Relaxed structures: Ga5AlN6

One point defect at a time was put into Ga5AlN6: Ga vacancy (site 2 of 3); N interstitial; F interstitial. The perfect cell has 24 atoms. Its lattice was held, and the atoms relaxed.

Ga5AlN6 (C222), relaxed in PBEsol:
{"group": "C222", "cell": {"a": 4.478, "b": 13.431, "c": 4.478}, "sites": [["Al", "2a", 0, 0, 0], ["Ga", "2c", 0, 0.5, 0.5], ["Ga", "4g", 0, 0.334, 0], ["Ga", "4h", 0, 0.1657, 0.5], ["N", "4k", 0.25, 0.25, 0.749], ["N", "8l", 0.2447, 0.0813, 0.2445]]}

A neutral Ga vacancy (site 2 of 3) in Ga5AlN6 (C222), 24-atom cell, spin-polarized, relaxed in PBEsol:
23
Lattice="4.4781 0 4.478 -4.4781 0 4.478 2.239 -6.7153 0" pbc="T T T"
N 1.12 -3.279 1.145
Ga 2.224 -4.469 2.221
Ga -0.008 -2.196 2.259
N -1.12 -3.358 3.317
N 3.359 -3.358 3.347
N 1.131 -5.596 3.358
N 0.927 -1.209 3.584
Al 2.251 -6.595 4.475
Ga -0.024 -4.489 4.458
Ga 4.498 -4.448 4.502
Ga 2.219 -2.267 4.502
Ga -2.215 -2.227 4.458
Al 4.466 -0.12 4.475
N -1.34 -5.51 5.389
N -0.899 -1.206 5.389
N 3.365 -5.589 5.582
N 1.119 -3.436 5.623
N 3.352 -1.126 5.582
Ga 2.248 -4.519 6.737
Ga 0.015 -2.247 6.699
Ga 2.239 0 6.708
N 1.108 -1.12 7.836
N 1.312 -5.506 8.062

A neutral N interstitial in Ga5AlN6 (C222), 24-atom cell, spin-polarized, relaxed in PBEsol:
25
Lattice="4.4781 0 4.478 -4.4781 0 4.478 2.239 -6.7153 0" pbc="T T T"
N 1.104 -3.296 1.151
Ga 2.195 -4.355 2.328
Ga 0.02 -2.154 2.254
Ga -2.211 -0.011 2.274
Ga 2.498 -0.276 2.498
N -1.097 -3.31 3.33
N 1.188 -5.634 3.426
N 3.414 -3.373 3.431
N 1.142 -1.204 3.523
Ga 0.072 -4.37 4.422
Ga 4.53 -4.517 4.531
Ga -2.207 -2.213 4.51
Al 4.493 -0.071 4.481
Al 0.056 -0.033 4.539
Ga 2.287 -2.302 4.6
N -1.368 -5.224 5.364
N 3.384 -5.642 5.614
N -0.96 -1.214 5.618
N 3.365 -1.089 5.602
N -0.947 -6.462 5.747
N 1.195 -3.458 5.663
Ga 2.301 -4.548 6.78
Ga 0.1 -2.331 6.752
N 1.131 -1.131 7.842
N 1.182 -5.653 7.907

A neutral N interstitial in Ga5AlN6 (C222), 24-atom cell, spin-polarized, relaxed in r2SCAN:
25
Lattice="4.4766 0 4.4764 -4.4766 0 4.4764 2.2383 -6.7139 0" pbc="T T T"
Al 0.017 -0.062 0.008
N 1.103 -3.296 1.151
Ga 2.194 -4.36 2.324
Ga 0.019 -2.156 2.254
Ga -2.21 -0.012 2.273
Ga 2.5 -0.279 2.498
N -1.095 -3.311 3.328
N 1.189 -5.636 3.427
N 3.41 -3.373 3.426
N 1.142 -1.201 3.522
Ga 0.071 -4.373 4.423
Ga 4.526 -4.515 4.527
Ga -2.205 -2.214 4.508
Al 0.058 -0.035 4.537
Ga 2.287 -2.3 4.597
N -1.37 -5.221 5.357
N 3.381 -5.642 5.611
N -0.958 -1.211 5.615
N 3.367 -1.087 5.599
N 1.193 -3.453 5.66
N -0.947 -6.463 5.751
Ga 2.298 -4.546 6.774
Ga 0.101 -2.327 6.751
N 1.128 -1.126 7.846
N 1.181 -5.654 7.903

A neutral F interstitial in Ga5AlN6 (C222), 24-atom cell, relaxed in PBEsol:
25
Lattice="4.4781 0 4.478 -4.4781 0 4.478 2.239 -6.7153 0" pbc="T T T"
N 1.17 -3.291 1.064
Ga 0.022 -6.678 2.223
Ga 2.267 -4.425 2.181
Ga 0.033 -2.199 2.185
N 1.073 -5.557 3.339
F 3.371 -5.601 3.34
N -1.093 -3.285 3.314
N 3.421 -3.236 3.305
N 1.15 -1.179 3.325
Al -2.186 -6.691 4.425
Al 2.324 -6.631 4.39
Ga 0.013 -4.421 4.426
Ga 4.543 -4.435 4.444
Ga -2.183 -2.166 4.432
Ga 2.29 -2.2 4.446
N -1.103 -5.583 5.456
N -1.013 -1.037 5.489
N 3.414 -1.043 5.546
N 3.384 -5.565 5.642
N 1.164 -3.332 5.57
Ga 0.07 -6.699 6.644
Ga 2.287 -4.441 6.706
Ga 0.054 -2.164 6.655
N 1.257 -5.596 7.819
N 1.141 -1.077 7.822

A neutral F interstitial in Ga5AlN6 (C222), 24-atom cell, relaxed in r2SCAN:
25
Lattice="4.4766 0 4.4764 -4.4766 0 4.4764 2.2383 -6.7139 0" pbc="T T T"
N 1.17 -3.296 1.064
Ga 0.022 -6.677 2.222
Ga 2.27 -4.43 2.184
Ga 0.034 -2.2 2.183
N 1.072 -5.558 3.339
F 3.372 -5.597 3.338
N -1.093 -3.285 3.313
N 3.419 -3.232 3.303
N 1.147 -1.179 3.325
Al -2.184 -6.689 4.423
Al 2.326 -6.624 4.385
Ga 0.012 -4.421 4.424
Ga 4.538 -4.439 4.438
Ga -2.182 -2.166 4.433
Ga 2.289 -2.198 4.444
N -1.104 -5.584 5.451
N -1.013 -1.031 5.487
N 3.416 -1.042 5.542
N 3.381 -5.567 5.641
N 1.162 -3.331 5.568
Ga 0.066 -6.692 6.645
Ga 2.286 -4.441 6.703
Ga 0.053 -2.16 6.652
N 1.26 -5.597 7.819
N 1.139 -1.076 7.821
